Relaxed structures: ZrHf3O8

In ZrHf3O8, every Hf atom was replaced by Ge or Nb. Each began in the structure of ZrHf3O8, and the atoms and the lattice relaxed within its symmetry.

ZrNb3O8 (Pmmm), held on the lattice of ZrHf3O8, relaxed in PBEsol (VASP):
{"group": "Pmmm", "cell": {"a": 3.209, "b": 6.815, "c": 6.822}, "sites": [["Nb", "1b", 0.5, 0, 0], ["Nb", "1c", 0, 0, 0.5], ["Nb", "1h", 0.5, 0.5, 0.5], ["O", "2o", 0.5, 0.3002, 0], ["O", "2p", 0.5, 0.2004, 0.5], ["O", "2q", 0, 0, 0.1989], ["O", "2r", 0, 0.5, 0.3098], ["Zr", "1e", 0, 0.5, 0]]}
